Relaxed structures: Ge4NH4Cl

In a sheet of Ge4NH4Cl, every Cl atom was replaced by Br or I. Each began in the structure of Ge4NH4Cl, and the atoms and the in-plane lattice relaxed within its symmetry.

A sheet of Ge4NH4Br, unstable to distortion according to a learned potential, relaxed in PBEsol:
10
Lattice="4.7376 0 0 0 6.8073 0 0 0 17.1358" pbc="T T F"
Br 2.993 3.404 6.393
Ge 4.659 3.404 8.081
Ge 0.552 0 8.993
H 3.775 2.28 9.138
H 3.775 4.527 9.138
H 1.605 1.184 9.793
H 1.605 5.623 9.793
N 3.986 0 10.341
Ge 3.101 1.622 10.642
Ge 3.101 5.185 10.642

A sheet of Ge4NH4I, unstable to distortion according to a learned potential, relaxed in PBEsol:
10
Lattice="4.7343 0 0 0 6.7906 0 0 0 17.1594" pbc="T T F"
I 2.941 3.395 6.251
Ge 4.709 3.395 8.152
Ge 0.556 0 9.021
H 3.769 2.277 9.164
H 3.769 4.514 9.164
H 1.602 1.183 9.827
H 1.602 5.608 9.827
N 3.985 0 10.366
Ge 3.099 1.621 10.67
Ge 3.099 5.169 10.67
